Relaxed structures: Kr

Hydrostatic pressure was applied to Kr. The atoms and the lattice relaxed at each pressure.

Kr (P63/mmc), at 0.5 GPa, relaxed in HSE06+D3 (VASP):
{"group": "P6_3/mmc", "cell": {"a": 4.043, "c": 6.596}, "sites": [["Kr", "2c", "1/3", "2/3", 0.25]]}

Kr (P63/mmc), at 0.5 GPa, relaxed in rVV10 (VASP):
{"group": "P6_3/mmc", "cell": {"a": 3.817, "c": 6.232}, "sites": [["Kr", "2c", "1/3", "2/3", 0.25]]}

Kr (P63/mmc), at 0.5 GPa, relaxed in r2SCAN+D3(BJ) (our DFT code):
{"group": "P6_3/mmc", "cell": {"a": 3.891, "c": 6.349}, "sites": [["Kr", "2c", "1/3", "2/3", 0.25]]}

Kr (P63/mmc), at 0.5 GPa, relaxed in LDA (Quantum ESPRESSO):
{"group": "P6_3/mmc", "cell": {"a": 3.688, "c": 6.024}, "sites": [["Kr", "2c", "1/3", "2/3", 0.25]]}

Kr (P63/mmc), at 1 GPa, relaxed in HSE06+D3 (VASP):
{"group": "P6_3/mmc", "cell": {"a": 3.921, "c": 6.402}, "sites": [["Kr", "2c", "1/3", "2/3", 0.25]]}

Kr (P63/mmc), at 1 GPa, relaxed in rVV10 (VASP):
{"group": "P6_3/mmc", "cell": {"a": 3.755, "c": 6.133}, "sites": [["Kr", "2c", "1/3", "2/3", 0.25]]}

Kr (P63/mmc), at 1 GPa, relaxed in r2SCAN+D3(BJ) (our DFT code):
{"group": "P6_3/mmc", "cell": {"a": 3.807, "c": 6.217}, "sites": [["Kr", "2c", "1/3", "2/3", 0.25]]}

Kr (P63/mmc), at 1 GPa, relaxed in LDA (Quantum ESPRESSO):
{"group": "P6_3/mmc", "cell": {"a": 3.636, "c": 5.936}, "sites": [["Kr", "2c", "1/3", "2/3", 0.25]]}

Kr (P63/mmc), at 1.5 GPa, relaxed in HSE06+D3 (VASP):
{"group": "P6_3/mmc", "cell": {"a": 3.839, "c": 6.268}, "sites": [["Kr", "2c", "1/3", "2/3", 0.25]]}

Kr (P63/mmc), at 1.5 GPa, relaxed in rVV10 (VASP):
{"group": "P6_3/mmc", "cell": {"a": 3.708, "c": 6.056}, "sites": [["Kr", "2c", "1/3", "2/3", 0.25]]}

Kr (P63/mmc), at 1.5 GPa, relaxed in r2SCAN+D3(BJ) (our DFT code):
{"group": "P6_3/mmc", "cell": {"a": 3.747, "c": 6.12}, "sites": [["Kr", "2c", "1/3", "2/3", 0.25]]}

Kr (P63/mmc), at 1.5 GPa, relaxed in LDA (Quantum ESPRESSO):
{"group": "P6_3/mmc", "cell": {"a": 3.595, "c": 5.872}, "sites": [["Kr", "2c", "1/3", "2/3", 0.25]]}
